Relaxed structures: Hf2Ti2VSi3

Biaxial strain was applied to Hf2Ti2VSi3 in the (010) plane. Positive strain is tensile. Indices refer to the conventional cell of the ordered crystal (Pm). The atoms and the rest of the lattice relaxed, so that the only stress is the imposed one.

Hf2Ti2VSi3 (Pm), -1.5% biaxial strain in the (010) plane, spin-polarized, relaxed in PBE:
{"group": "Pm", "cell": {"a": 5.132, "b": 3.765, "c": 6.759, "beta": 91.64}, "sites": [["Hf", "1a", 0.8773, 0, 0.8213], ["Hf", "1b", 0.1456, 0.5, 0.1824], ["Si", "1a", 0.1348, 0, 0.4688], ["Si", "1a", 0.3718, 0, 0.9538], ["Si", "1b", 0.6542, 0.5, 0.0534], ["Ti", "1a", 0.6263, 0, 0.3174], ["Ti", "1b", 0.3614, 0.5, 0.6788], ["V", "1b", 0.8287, 0.5, 0.524]]}

Hf2Ti2VSi3 (Pm), -0.75% biaxial strain in the (010) plane, spin-polarized, relaxed in PBE:
{"group": "Pm", "cell": {"a": 5.171, "b": 3.734, "c": 6.811, "beta": 91.64}, "sites": [["Hf", "1a", 0.8786, 0, 0.8216], ["Hf", "1b", 0.144, 0.5, 0.1819], ["Si", "1a", 0.1347, 0, 0.4689], ["Si", "1a", 0.3721, 0, 0.9533], ["Si", "1b", 0.6537, 0.5, 0.0539], ["Ti", "1a", 0.6245, 0, 0.3177], ["Ti", "1b", 0.3635, 0.5, 0.6782], ["V", "1b", 0.829, 0.5, 0.5246]]}

Hf2Ti2VSi3 (Pm), +0.75% biaxial strain in the (010) plane, spin-polarized, relaxed in PBE:
{"group": "Pm", "cell": {"a": 5.249, "b": 3.675, "c": 6.914, "beta": 91.64}, "sites": [["Hf", "1a", 0.8811, 0, 0.822], ["Hf", "1b", 0.1408, 0.5, 0.1811], ["Si", "1a", 0.1347, 0, 0.4691], ["Si", "1a", 0.3728, 0, 0.9523], ["Si", "1b", 0.6528, 0.5, 0.0547], ["Ti", "1a", 0.6208, 0, 0.3184], ["Ti", "1b", 0.3678, 0.5, 0.6768], ["V", "1b", 0.8292, 0.5, 0.5255]]}

Hf2Ti2VSi3 (Pm), +1.5% biaxial strain in the (010) plane, spin-polarized, relaxed in PBE:
{"group": "Pm", "cell": {"a": 5.288, "b": 3.645, "c": 6.965, "beta": 91.64}, "sites": [["Hf", "1a", 0.8825, 0, 0.8221], ["Hf", "1b", 0.1393, 0.5, 0.1808], ["Si", "1a", 0.1348, 0, 0.4692], ["Si", "1a", 0.3731, 0, 0.952], ["Si", "1b", 0.6523, 0.5, 0.0549], ["Ti", "1a", 0.6187, 0, 0.319], ["Ti", "1b", 0.3702, 0.5, 0.6761], ["V", "1b", 0.8291, 0.5, 0.5259]]}

Hf2Ti2VSi3 (Pm), +1.5% biaxial strain in the (010) plane, other dimensions held, spin-polarized, relaxed in PBE:
{"group": "Pm", "cell": {"a": 5.288, "b": 3.704, "c": 6.965, "beta": 91.64}, "sites": [["Hf", "1a", 0.8808, 0, 0.8219], ["Hf", "1b", 0.1409, 0.5, 0.1812], ["Si", "1a", 0.1337, 0, 0.469], ["Si", "1a", 0.3725, 0, 0.9525], ["Si", "1b", 0.6529, 0.5, 0.055], ["Ti", "1a", 0.6212, 0, 0.3184], ["Ti", "1b", 0.3676, 0.5, 0.6766], ["V", "1b", 0.8303, 0.5, 0.5254]]}
